Relaxed structures: La2VRh3As4

In La2VRh3As4, one As atom in 12 (site 2 of 3) was replaced by Si, Sb or Pb. All runs used one cell of 30 atoms, in which the atoms and the lattice relaxed.

La2VRh3As4 (C222), spin-polarized, relaxed in r2SCAN:
{"group": "C222", "cell": {"a": 6.161, "b": 6.164, "c": 9.98}, "sites": [["As", "2c", 0, 0.5, 0.5], ["As", "2d", 0, 0, 0.5], ["As", "4k", 0.25, 0.25, 0.133], ["La", "4k", 0.25, 0.25, 0.7391], ["Rh", "2b", 0, 0.5, 0], ["Rh", "4k", 0.25, 0.25, 0.3867], ["V", "2a", 0, 0, 0]]}

La2VRh3As4 (started in C222), spin-polarized, relaxed in PBEsol (doubtful: it relaxed to a cell whose proportions differ from the given one's by over 8%):
{"group": "P-4m2", "cell": {"a": 4.292, "c": 9.952}, "sites": [["As", "1c", 0.5, 0.5, 0.5], ["As", "1d", 0, 0, 0.5], ["As", "2g", 0, 0.5, 0.8685], ["La", "2g", 0, 0.5, 0.2608], ["Rh", "1b", 0.5, 0.5, 0], ["Rh", "2g", 0, 0.5, 0.6177], ["V", "1a", 0, 0, 0]]}

La2VRh3As4 (C222), spin-polarized, relaxed in r2SCAN+rVV10:
{"group": "C222", "cell": {"a": 6.139, "b": 6.141, "c": 9.944}, "sites": [["As", "2c", 0, 0.5, 0.5], ["As", "2d", 0, 0, 0.5], ["As", "4k", 0.25, 0.25, 0.1331], ["La", "4k", 0.25, 0.25, 0.7396], ["Rh", "2b", 0, 0.5, 0], ["Rh", "4k", 0.25, 0.25, 0.3863], ["V", "2a", 0, 0, 0]]}

Si substituting for As (site 2 of 3) in La2VRh3As4 (C222), 1 in 12, spin-polarized, relaxed in r2SCAN:
{"group": "C222", "cell": {"a": 6.135, "b": 18.408, "c": 10.01}, "sites": [["As", "2c", 0, 0.5, 0.5], ["As", "4h", 0, 0.1648, 0.5], ["As", "4h", 0, 0.3351, 0.5], ["As", "4k", 0.25, 0.25, 0.8658], ["As", "8l", 0.2492, 0.0833, 0.1336], ["La", "4k", 0.25, 0.25, 0.2627], ["La", "8l", 0.2496, 0.4167, 0.7398], ["Rh", "2b", 0, 0.5, 0], ["Rh", "4g", 0, 0.1669, 0], ["Rh", "4k", 0.25, 0.25, 0.6113], ["Rh", "8l", 0.2446, 0.0806, 0.3866], ["Si", "2d", 0, 0, 0.5], ["V", "2a", 0, 0, 0], ["V", "4g", 0, 0.3332, 0]]}

Si substituting for As (site 2 of 3) in La2VRh3As4 (C222), 1 in 12, spin-polarized, relaxed in PBEsol (doubtful: it relaxed to a cell whose proportions differ from the given one's by over 8%):
{"group": "C222", "cell": {"a": 6.044, "b": 18.123, "c": 9.986}, "sites": [["As", "2c", 0, 0.5, 0.5], ["As", "4h", 0, 0.1651, 0.5], ["As", "4h", 0, 0.3348, 0.5], ["As", "4k", 0.25, 0.25, 0.8674], ["As", "8l", 0.2491, 0.0832, 0.1322], ["La", "4k", 0.25, 0.25, 0.2622], ["La", "8l", 0.2497, 0.4168, 0.7399], ["Rh", "2b", 0, 0.5, 0], ["Rh", "4g", 0, 0.1669, 0], ["Rh", "4k", 0.25, 0.25, 0.6166], ["Rh", "8l", 0.2451, 0.081, 0.3827], ["Si", "2d", 0, 0, 0.5], ["V", "2a", 0, 0, 0], ["V", "4g", 0, 0.3333, 0]]}

Si substituting for As (site 2 of 3) in La2VRh3As4 (C222), 1 in 12, spin-polarized, relaxed in r2SCAN+rVV10:
{"group": "C222", "cell": {"a": 6.113, "b": 18.338, "c": 9.976}, "sites": [["As", "2c", 0, 0.5, 0.5], ["As", "4h", 0, 0.1648, 0.5], ["As", "4h", 0, 0.3351, 0.5], ["As", "4k", 0.25, 0.25, 0.8656], ["As", "8l", 0.2492, 0.0833, 0.1336], ["La", "4k", 0.25, 0.25, 0.2623], ["La", "8l", 0.2495, 0.4166, 0.7402], ["Rh", "2b", 0, 0.5, 0], ["Rh", "4g", 0, 0.1669, 0], ["Rh", "4k", 0.25, 0.25, 0.6118], ["Rh", "8l", 0.2448, 0.0807, 0.3862], ["Si", "2d", 0, 0, 0.5], ["V", "2a", 0, 0, 0], ["V", "4g", 0, 0.3331, 0]]}

Sb substituting for As (site 2 of 3) in La2VRh3As4 (C222), 1 in 12, spin-polarized, relaxed in r2SCAN:
{"group": "C222", "cell": {"a": 6.178, "b": 18.552, "c": 10.051}, "sites": [["As", "2c", 0, 0.5, 0.5], ["As", "4h", 0, 0.1663, 0.5], ["As", "4h", 0, 0.3317, 0.5], ["As", "4k", 0.25, 0.25, 0.8663], ["As", "8l", 0.2498, 0.0839, 0.1307], ["La", "4k", 0.25, 0.25, 0.2608], ["La", "8l", 0.2463, 0.415, 0.7442], ["Rh", "2b", 0, 0.5, 0], ["Rh", "4g", 0, 0.1675, 0], ["Rh", "4k", 0.25, 0.25, 0.6137], ["Rh", "8l", 0.2409, 0.4138, 0.3809], ["Sb", "2d", 0, 0, 0.5], ["V", "2a", 0, 0, 0], ["V", "4g", 0, 0.3324, 0]]}

Sb substituting for As (site 2 of 3) in La2VRh3As4 (C222), 1 in 12, spin-polarized, relaxed in PBEsol (doubtful: it relaxed to a cell whose proportions differ from the given one's by over 8%):
{"group": "C222", "cell": {"a": 6.09, "b": 18.277, "c": 10.015}, "sites": [["As", "2c", 0, 0.5, 0.5], ["As", "4h", 0, 0.1667, 0.5], ["As", "4h", 0, 0.3317, 0.5], ["As", "4k", 0.25, 0.25, 0.8685], ["As", "8l", 0.2494, 0.0835, 0.1292], ["La", "4k", 0.25, 0.25, 0.2603], ["La", "8l", 0.2467, 0.4151, 0.744], ["Rh", "2b", 0, 0.5, 0], ["Rh", "4g", 0, 0.1674, 0], ["Rh", "4k", 0.25, 0.25, 0.6185], ["Rh", "8l", 0.2409, 0.4137, 0.377], ["Sb", "2d", 0, 0, 0.5], ["V", "2a", 0, 0, 0], ["V", "4g", 0, 0.3327, 0]]}

Sb substituting for As (site 2 of 3) in La2VRh3As4 (C222), 1 in 12, spin-polarized, relaxed in r2SCAN+rVV10:
{"group": "C222", "cell": {"a": 6.155, "b": 18.481, "c": 10.016}, "sites": [["As", "2c", 0, 0.5, 0.5], ["As", "4h", 0, 0.1664, 0.5], ["As", "4h", 0, 0.3316, 0.5], ["As", "4k", 0.25, 0.25, 0.8663], ["As", "8l", 0.2497, 0.0838, 0.1308], ["La", "4k", 0.25, 0.25, 0.2603], ["La", "8l", 0.2465, 0.4151, 0.7445], ["Rh", "2b", 0, 0.5, 0], ["Rh", "4g", 0, 0.1675, 0], ["Rh", "4k", 0.25, 0.25, 0.6143], ["Rh", "8l", 0.2408, 0.4138, 0.3806], ["Sb", "2d", 0, 0, 0.5], ["V", "2a", 0, 0, 0], ["V", "4g", 0, 0.3324, 0]]}

Pb substituting for As (site 2 of 3) in La2VRh3As4 (C222), 1 in 12, spin-polarized, relaxed in r2SCAN:
{"group": "C222", "cell": {"a": 6.173, "b": 18.554, "c": 10.108}, "sites": [["As", "2c", 0, 0.5, 0.5], ["As", "4h", 0, 0.1652, 0.5], ["As", "4h", 0, 0.3308, 0.5], ["As", "4k", 0.25, 0.25, 0.8656], ["As", "8l", 0.2495, 0.0839, 0.1295], ["La", "4k", 0.25, 0.25, 0.2608], ["La", "8l", 0.246, 0.4146, 0.7454], ["Pb", "2d", 0, 0, 0.5], ["Rh", "2b", 0, 0.5, 0], ["Rh", "4g", 0, 0.1678, 0], ["Rh", "4k", 0.25, 0.25, 0.6137], ["Rh", "8l", 0.233, 0.4117, 0.3752], ["V", "2a", 0, 0, 0], ["V", "4g", 0, 0.332, 0]]}

Pb substituting for As (site 2 of 3) in La2VRh3As4 (C222), 1 in 12, spin-polarized, relaxed in PBEsol (doubtful: it relaxed to a cell whose proportions differ from the given one's by over 8%):
{"group": "C222", "cell": {"a": 6.078, "b": 18.254, "c": 10.096}, "sites": [["As", "2c", 0, 0.5, 0.5], ["As", "4h", 0, 0.1658, 0.5], ["As", "4h", 0, 0.3308, 0.5], ["As", "4k", 0.25, 0.25, 0.8679], ["As", "8l", 0.2492, 0.0836, 0.1279], ["La", "4k", 0.25, 0.25, 0.2601], ["La", "8l", 0.2465, 0.4149, 0.7455], ["Pb", "2d", 0, 0, 0.5], ["Rh", "2b", 0, 0.5, 0], ["Rh", "4g", 0, 0.1678, 0], ["Rh", "4k", 0.25, 0.25, 0.619], ["Rh", "8l", 0.2333, 0.4116, 0.3715], ["V", "2a", 0, 0, 0], ["V", "4g", 0, 0.3324, 0]]}

Pb substituting for As (site 2 of 3) in La2VRh3As4 (C222), 1 in 12, spin-polarized, relaxed in r2SCAN+rVV10:
{"group": "C222", "cell": {"a": 6.149, "b": 18.481, "c": 10.072}, "sites": [["As", "2c", 0, 0.5, 0.5], ["As", "4h", 0, 0.1652, 0.5], ["As", "4h", 0, 0.3308, 0.5], ["As", "4k", 0.25, 0.25, 0.8656], ["As", "8l", 0.2494, 0.0838, 0.1295], ["La", "4k", 0.25, 0.25, 0.2603], ["La", "8l", 0.2464, 0.4147, 0.7457], ["Pb", "2d", 0, 0, 0.5], ["Rh", "2b", 0, 0.5, 0], ["Rh", "4g", 0, 0.1678, 0], ["Rh", "4k", 0.25, 0.25, 0.6142], ["Rh", "8l", 0.2331, 0.4118, 0.375], ["V", "2a", 0, 0, 0], ["V", "4g", 0, 0.332, 0]]}
